Relaxed structures: Ta3TiV2C6

In Ta3TiV2C6, every Ta atom was replaced by Zr, Mo or W. Each began in the structure of Ta3TiV2C6, and the atoms and the lattice relaxed within its symmetry.

Ta3TiV2C6 (P3m1), relaxed in optPBE-vdW (VASP):
{"group": "P3m1", "cell": {"a": 3.101, "c": 15.062}, "sites": [["C", "1a", 0, 0, 0.0811], ["C", "1a", 0, 0, 0.5858], ["C", "1b", "1/3", "2/3", 0.2363], ["C", "1b", "1/3", "2/3", 0.76], ["C", "1c", "2/3", "1/3", 0.4099], ["C", "1c", "2/3", "1/3", 0.9265], ["Ta", "1a", 0, 0, 0.3224], ["Ta", "1b", "1/3", "2/3", 0.4983], ["Ta", "1c", "2/3", "1/3", 0.6732], ["Ti", "1a", 0, 0, 0.8446], ["V", "1b", "1/3", "2/3", 0.005], ["V", "1c", "2/3", "1/3", 0.1569]]}

Ta3TiV2C6 (P3m1), relaxed in r2SCAN+SOC (our DFT code):
{"group": "P3m1", "cell": {"a": 3.08, "c": 14.968}, "sites": [["C", "1a", 0, 0, 0.0814], ["C", "1a", 0, 0, 0.5856], ["C", "1b", "1/3", "2/3", 0.2369], ["C", "1b", "1/3", "2/3", 0.7594], ["C", "1c", "2/3", "1/3", 0.41], ["C", "1c", "2/3", "1/3", 0.9264], ["Ta", "1a", 0, 0, 0.3227], ["Ta", "1b", "1/3", "2/3", 0.4983], ["Ta", "1c", "2/3", "1/3", 0.6728], ["Ti", "1a", 0, 0, 0.8444], ["V", "1b", "1/3", "2/3", 0.0052], ["V", "1c", "2/3", "1/3", 0.157]]}

Zr3TiV2C6 (P3m1), relaxed in PBEsol (our DFT code):
{"group": "P3m1", "cell": {"a": 3.148, "c": 15.239}, "sites": [["C", "1a", 0, 0, 0.0777], ["C", "1a", 0, 0, 0.589], ["C", "1b", "1/3", "2/3", 0.2251], ["C", "1b", "1/3", "2/3", 0.7711], ["C", "1c", "2/3", "1/3", 0.4067], ["C", "1c", "2/3", "1/3", 0.9298], ["Ti", "1a", 0, 0, 0.851], ["V", "1b", "1/3", "2/3", 0.0052], ["V", "1c", "2/3", "1/3", 0.1496], ["Zr", "1a", 0, 0, 0.3163], ["Zr", "1b", "1/3", "2/3", 0.4984], ["Zr", "1c", "2/3", "1/3", 0.6801]]}

Zr3TiV2C6 (P3m1), relaxed in optPBE-vdW (VASP):
{"group": "P3m1", "cell": {"a": 3.19, "c": 15.421}, "sites": [["C", "1a", 0, 0, 0.0778], ["C", "1a", 0, 0, 0.5888], ["C", "1b", "1/3", "2/3", 0.226], ["C", "1b", "1/3", "2/3", 0.7704], ["C", "1c", "2/3", "1/3", 0.4069], ["C", "1c", "2/3", "1/3", 0.9293], ["Ti", "1a", 0, 0, 0.8507], ["V", "1b", "1/3", "2/3", 0.0053], ["V", "1c", "2/3", "1/3", 0.1499], ["Zr", "1a", 0, 0, 0.3167], ["Zr", "1b", "1/3", "2/3", 0.4984], ["Zr", "1c", "2/3", "1/3", 0.6798]]}

Zr3TiV2C6 (P3m1), relaxed in r2SCAN+SOC (our DFT code):
{"group": "P3m1", "cell": {"a": 3.174, "c": 15.357}, "sites": [["C", "1a", 0, 0, 0.0778], ["C", "1a", 0, 0, 0.5888], ["C", "1b", "1/3", "2/3", 0.2258], ["C", "1b", "1/3", "2/3", 0.7705], ["C", "1c", "2/3", "1/3", 0.4068], ["C", "1c", "2/3", "1/3", 0.9294], ["Ti", "1a", 0, 0, 0.8508], ["V", "1b", "1/3", "2/3", 0.0055], ["V", "1c", "2/3", "1/3", 0.1498], ["Zr", "1a", 0, 0, 0.3165], ["Zr", "1b", "1/3", "2/3", 0.4984], ["Zr", "1c", "2/3", "1/3", 0.6799]]}

Zr3TiV2C6 (P3m1), relaxed in HSE06 (our DFT code):
{"group": "P3m1", "cell": {"a": 3.153, "c": 15.276}, "sites": [["C", "1a", 0, 0, 0.0778], ["C", "1a", 0, 0, 0.5888], ["C", "1b", "1/3", "2/3", 0.225], ["C", "1b", "1/3", "2/3", 0.7711], ["C", "1c", "2/3", "1/3", 0.4064], ["C", "1c", "2/3", "1/3", 0.93], ["Ti", "1a", 0, 0, 0.851], ["V", "1b", "1/3", "2/3", 0.0062], ["V", "1c", "2/3", "1/3", 0.1495], ["Zr", "1a", 0, 0, 0.3162], ["Zr", "1b", "1/3", "2/3", 0.4982], ["Zr", "1c", "2/3", "1/3", 0.6798]]}

Mo3TiV2C6 (P3m1), unstable to distortion according to a learned potential, relaxed in PBEsol (our DFT code):
{"group": "P3m1", "cell": {"a": 3.0, "c": 14.833}, "sites": [["C", "1a", 0, 0, 0.0829], ["C", "1a", 0, 0, 0.5839], ["C", "1b", "1/3", "2/3", 0.2392], ["C", "1b", "1/3", "2/3", 0.7569], ["C", "1c", "2/3", "1/3", 0.4114], ["C", "1c", "2/3", "1/3", 0.9254], ["Mo", "1a", 0, 0, 0.325], ["Mo", "1b", "1/3", "2/3", 0.4974], ["Mo", "1c", "2/3", "1/3", 0.6721], ["Ti", "1a", 0, 0, 0.841], ["V", "1b", "1/3", "2/3", 0.0047], ["V", "1c", "2/3", "1/3", 0.1601]]}

Mo3TiV2C6 (P3m1), unstable to distortion according to a learned potential, relaxed in optPBE-vdW (VASP):
{"group": "P3m1", "cell": {"a": 3.038, "c": 15.032}, "sites": [["C", "1a", 0, 0, 0.0828], ["C", "1a", 0, 0, 0.5839], ["C", "1b", "1/3", "2/3", 0.2395], ["C", "1b", "1/3", "2/3", 0.7569], ["C", "1c", "2/3", "1/3", 0.4115], ["C", "1c", "2/3", "1/3", 0.9251], ["Mo", "1a", 0, 0, 0.325], ["Mo", "1b", "1/3", "2/3", 0.4975], ["Mo", "1c", "2/3", "1/3", 0.6722], ["Ti", "1a", 0, 0, 0.8409], ["V", "1b", "1/3", "2/3", 0.0046], ["V", "1c", "2/3", "1/3", 0.16]]}

Mo3TiV2C6 (P3m1), unstable to distortion according to a learned potential, relaxed in r2SCAN+SOC (our DFT code):
{"group": "P3m1", "cell": {"a": 3.021, "c": 14.93}, "sites": [["C", "1a", 0, 0, 0.083], ["C", "1a", 0, 0, 0.5836], ["C", "1b", "1/3", "2/3", 0.2399], ["C", "1b", "1/3", "2/3", 0.7565], ["C", "1c", "2/3", "1/3", 0.4117], ["C", "1c", "2/3", "1/3", 0.9252], ["Mo", "1a", 0, 0, 0.3254], ["Mo", "1b", "1/3", "2/3", 0.4973], ["Mo", "1c", "2/3", "1/3", 0.6718], ["Ti", "1a", 0, 0, 0.8408], ["V", "1b", "1/3", "2/3", 0.0048], ["V", "1c", "2/3", "1/3", 0.16]]}

Mo3TiV2C6 (P3m1), unstable to distortion according to a learned potential, relaxed in HSE06 (our DFT code):
{"group": "P3m1", "cell": {"a": 2.988, "c": 14.899}, "sites": [["C", "1a", 0, 0, 0.0828], ["C", "1a", 0, 0, 0.5842], ["C", "1b", "1/3", "2/3", 0.2385], ["C", "1b", "1/3", "2/3", 0.7574], ["C", "1c", "2/3", "1/3", 0.4112], ["C", "1c", "2/3", "1/3", 0.9257], ["Mo", "1a", 0, 0, 0.3247], ["Mo", "1b", "1/3", "2/3", 0.4975], ["Mo", "1c", "2/3", "1/3", 0.6725], ["Ti", "1a", 0, 0, 0.8409], ["V", "1b", "1/3", "2/3", 0.0051], ["V", "1c", "2/3", "1/3", 0.1594]]}

W3TiV2C6 (P3m1), unstable to distortion according to a learned potential, relaxed in PBEsol (our DFT code):
{"group": "P3m1", "cell": {"a": 3.012, "c": 14.812}, "sites": [["C", "1a", 0, 0, 0.0827], ["C", "1a", 0, 0, 0.5841], ["C", "1b", "1/3", "2/3", 0.2397], ["C", "1b", "1/3", "2/3", 0.7568], ["C", "1c", "2/3", "1/3", 0.4113], ["C", "1c", "2/3", "1/3", 0.9256], ["Ti", "1a", 0, 0, 0.8416], ["V", "1b", "1/3", "2/3", 0.0046], ["V", "1c", "2/3", "1/3", 0.1594], ["W", "1a", 0, 0, 0.3247], ["W", "1b", "1/3", "2/3", 0.4974], ["W", "1c", "2/3", "1/3", 0.6721]]}

W3TiV2C6 (P3m1), unstable to distortion according to a learned potential, relaxed in optPBE-vdW (VASP):
{"group": "P3m1", "cell": {"a": 3.051, "c": 15.005}, "sites": [["C", "1a", 0, 0, 0.0828], ["C", "1a", 0, 0, 0.584], ["C", "1b", "1/3", "2/3", 0.2404], ["C", "1b", "1/3", "2/3", 0.7564], ["C", "1c", "2/3", "1/3", 0.4116], ["C", "1c", "2/3", "1/3", 0.9253], ["Ti", "1a", 0, 0, 0.8416], ["V", "1b", "1/3", "2/3", 0.0046], ["V", "1c", "2/3", "1/3", 0.1591], ["W", "1a", 0, 0, 0.3248], ["W", "1b", "1/3", "2/3", 0.4974], ["W", "1c", "2/3", "1/3", 0.6721]]}

W3TiV2C6 (P3m1), unstable to distortion according to a learned potential, relaxed in r2SCAN+SOC (our DFT code):
{"group": "P3m1", "cell": {"a": 3.03, "c": 14.889}, "sites": [["C", "1a", 0, 0, 0.0831], ["C", "1a", 0, 0, 0.5836], ["C", "1b", "1/3", "2/3", 0.2413], ["C", "1b", "1/3", "2/3", 0.7556], ["C", "1c", "2/3", "1/3", 0.4119], ["C", "1c", "2/3", "1/3", 0.9251], ["Ti", "1a", 0, 0, 0.8413], ["V", "1b", "1/3", "2/3", 0.0048], ["V", "1c", "2/3", "1/3", 0.1592], ["W", "1a", 0, 0, 0.3257], ["W", "1b", "1/3", "2/3", 0.4972], ["W", "1c", "2/3", "1/3", 0.6713]]}

W3TiV2C6 (P3m1), unstable to distortion according to a learned potential, relaxed in HSE06 (our DFT code):
{"group": "P3m1", "cell": {"a": 3.002, "c": 14.887}, "sites": [["C", "1a", 0, 0, 0.0825], ["C", "1a", 0, 0, 0.5845], ["C", "1b", "1/3", "2/3", 0.2389], ["C", "1b", "1/3", "2/3", 0.7575], ["C", "1c", "2/3", "1/3", 0.4111], ["C", "1c", "2/3", "1/3", 0.9259], ["Ti", "1a", 0, 0, 0.8418], ["V", "1b", "1/3", "2/3", 0.005], ["V", "1c", "2/3", "1/3", 0.1585], ["W", "1a", 0, 0, 0.3237], ["W", "1b", "1/3", "2/3", 0.4978], ["W", "1c", "2/3", "1/3", 0.6729]]}

Zr3TiV2C6 (P3m1), held on the lattice of Ta3TiV2C6, relaxed in r2SCAN (our DFT code):
{"group": "P3m1", "cell": {"a": 3.081, "c": 14.97}, "sites": [["C", "1a", 0, 0, 0.0774], ["C", "1a", 0, 0, 0.5892], ["C", "1b", "1/3", "2/3", 0.2245], ["C", "1b", "1/3", "2/3", 0.7718], ["C", "1c", "2/3", "1/3", 0.4065], ["C", "1c", "2/3", "1/3", 0.9297], ["Ti", "1a", 0, 0, 0.8513], ["V", "1b", "1/3", "2/3", 0.0051], ["V", "1c", "2/3", "1/3", 0.1494], ["Zr", "1a", 0, 0, 0.316], ["Zr", "1b", "1/3", "2/3", 0.4984], ["Zr", "1c", "2/3", "1/3", 0.6805]]}

Zr3TiV2C6 (P3m1), held on the lattice of Ta3TiV2C6, relaxed in PBEsol (our DFT code):
{"group": "P3m1", "cell": {"a": 3.063, "c": 14.873}, "sites": [["C", "1a", 0, 0, 0.0773], ["C", "1a", 0, 0, 0.5894], ["C", "1b", "1/3", "2/3", 0.2241], ["C", "1b", "1/3", "2/3", 0.7723], ["C", "1c", "2/3", "1/3", 0.4065], ["C", "1c", "2/3", "1/3", 0.9299], ["Ti", "1a", 0, 0, 0.8514], ["V", "1b", "1/3", "2/3", 0.0048], ["V", "1c", "2/3", "1/3", 0.1494], ["Zr", "1a", 0, 0, 0.3159], ["Zr", "1b", "1/3", "2/3", 0.4984], ["Zr", "1c", "2/3", "1/3", 0.6807]]}

Zr3TiV2C6 (P3m1), held on the lattice of Ta3TiV2C6, relaxed in optPBE-vdW (VASP):
{"group": "P3m1", "cell": {"a": 3.101, "c": 15.062}, "sites": [["C", "1a", 0, 0, 0.0774], ["C", "1a", 0, 0, 0.5892], ["C", "1b", "1/3", "2/3", 0.2248], ["C", "1b", "1/3", "2/3", 0.7717], ["C", "1c", "2/3", "1/3", 0.4067], ["C", "1c", "2/3", "1/3", 0.9296], ["Ti", "1a", 0, 0, 0.8511], ["V", "1b", "1/3", "2/3", 0.0049], ["V", "1c", "2/3", "1/3", 0.1496], ["Zr", "1a", 0, 0, 0.3162], ["Zr", "1b", "1/3", "2/3", 0.4985], ["Zr", "1c", "2/3", "1/3", 0.6804]]}

Zr3TiV2C6 (P3m1), held on the lattice of Ta3TiV2C6, relaxed in r2SCAN+SOC (our DFT code):
{"group": "P3m1", "cell": {"a": 3.08, "c": 14.968}, "sites": [["C", "1a", 0, 0, 0.0774], ["C", "1a", 0, 0, 0.5892], ["C", "1b", "1/3", "2/3", 0.2245], ["C", "1b", "1/3", "2/3", 0.7718], ["C", "1c", "2/3", "1/3", 0.4065], ["C", "1c", "2/3", "1/3", 0.9297], ["Ti", "1a", 0, 0, 0.8513], ["V", "1b", "1/3", "2/3", 0.0051], ["V", "1c", "2/3", "1/3", 0.1494], ["Zr", "1a", 0, 0, 0.316], ["Zr", "1b", "1/3", "2/3", 0.4984], ["Zr", "1c", "2/3", "1/3", 0.6805]]}

Zr3TiV2C6 (P3m1), held on the lattice of Ta3TiV2C6, relaxed in HSE06 (our DFT code):
{"group": "P3m1", "cell": {"a": 3.066, "c": 14.878}, "sites": [["C", "1a", 0, 0, 0.0774], ["C", "1a", 0, 0, 0.5892], ["C", "1b", "1/3", "2/3", 0.2239], ["C", "1b", "1/3", "2/3", 0.7722], ["C", "1c", "2/3", "1/3", 0.4062], ["C", "1c", "2/3", "1/3", 0.9302], ["Ti", "1a", 0, 0, 0.8516], ["V", "1b", "1/3", "2/3", 0.0057], ["V", "1c", "2/3", "1/3", 0.1491], ["Zr", "1a", 0, 0, 0.3157], ["Zr", "1b", "1/3", "2/3", 0.4982], ["Zr", "1c", "2/3", "1/3", 0.6805]]}
